Crystal record: ScPtZnGa (F-43m)

This crystal was derived from ScNiZnGa (F-43m) by replacing Ni by Pt.

How was it computed?
Structure relaxed by r2SCAN in our DFT code. Relaxed separately: the hybrid HSE06 (our DFT code).

Computing times, on virtual CPUs of a shared AMD EPYC server
Method | k-points | One run
r2SCAN (our DFT code) | 10×10×10 | 28 s on 1 CPU
MS-B86bl (VASP) | 10×10×10 | not given
MS2 (GPAW) | 10×10×10 | not given
HSE06 (our DFT code) | 8×8×8 | 30 s on 4 CPUs
One run is the wall time to compute the 4-atom cell from scratch, at fixed geometry with those k-points, plus any analysis of its bands, orbitals and charges, which differs between methods.

A machine-learned potential finds that this structure, once disturbed, distorts and gains at least 17 meV per atom. The plasma energy is the unscreened one, from the bands' slopes on the Fermi surface, which was sampled on a fine grid of its own, and not on the k-mesh. It is not the plasmon's energy, which is shifted by transitions between bands. Among metals that have been measured, Drude fits to optical data mostly come within 10% of such values for simple and noble metals. They are up to about 40% lower for transition metals and their compounds, and lower still for strongly correlated ones. Spin-orbit coupling can matter with Pt: in tests on metals with 5d elements, it lowered the plasma energy by 5% typically and 17% at most. The product ρλ of resistivity and mean free path follows from the Fermi surface alone, which was sampled on a fine grid of its own, and not on the k-mesh. It assumes one mean free path λ for all electrons, and gives neither ρ nor λ by itself. The smaller it is, the less resistivity a thin film's or wire's surfaces add. As a guide to real films it is rough: among metals that have been measured, fits to resistivity against thickness match it for some, and are larger for most, at times tenfold. Spin-orbit coupling can matter with Pt: in tests on W and Pt, it raised ρλ by 10 to 25%. HSE06 tends to make a metal's bands too wide and its moments too large, so a GGA is often nearer to measurement.

Where are the atoms?
The crystal is cubic, F-43m (No. 216), with a = 6.340 Å. Its sites are Sc 4a (0, 0, 0); Pt 4c (1/4, 1/4, 1/4); Zn 4d (1/4, 1/4, 3/4); Ga 4b (0, 0, 1/2).

What is known of its stability?
At 0 K, HSE06 finds no imaginary vibration at the zone centre, though the machine-learned potential PET-OMat-S finds almost no stiffness against one strain.

What does the calculation predict?
Property | Method and value
Formation energy (eV/atom) | r2SCAN gives −0.746, HSE06 gives −0.805
Volume per atom (Å³) | r2SCAN gives 15.93, HSE06 gives 16.07
Drude plasma energy (mean over directions), in eV | r2SCAN gives 4.40
Resistivity times mean free path, ρλ (mean over directions), in 10⁻¹⁶ Ω m² | r2SCAN gives 15.1

It has no band gap in r2SCAN, and the states at the Fermi level are mainly Sc d and Ga p. It has none in HSE06 either.